Relaxed structures: BaO

Hydrostatic pressure was applied to BaO. The atoms and the lattice relaxed at each pressure.

BaO (Fm-3m), at 1 GPa, relaxed in r2SCAN (VASP):
{"group": "Fm-3m", "cell": {"a": 5.559}, "sites": [["Ba", "4a", 0, 0, 0], ["O", "4b", 0, 0, 0.5]]}

BaO (Fm-3m), at 2 GPa, relaxed in r2SCAN (VASP):
{"group": "Fm-3m", "cell": {"a": 5.537}, "sites": [["Ba", "4a", 0, 0, 0], ["O", "4b", 0, 0, 0.5]]}

BaO (Fm-3m), at 4 GPa, relaxed in r2SCAN (VASP):
{"group": "Fm-3m", "cell": {"a": 5.495}, "sites": [["Ba", "4a", 0, 0, 0], ["O", "4b", 0, 0, 0.5]]}
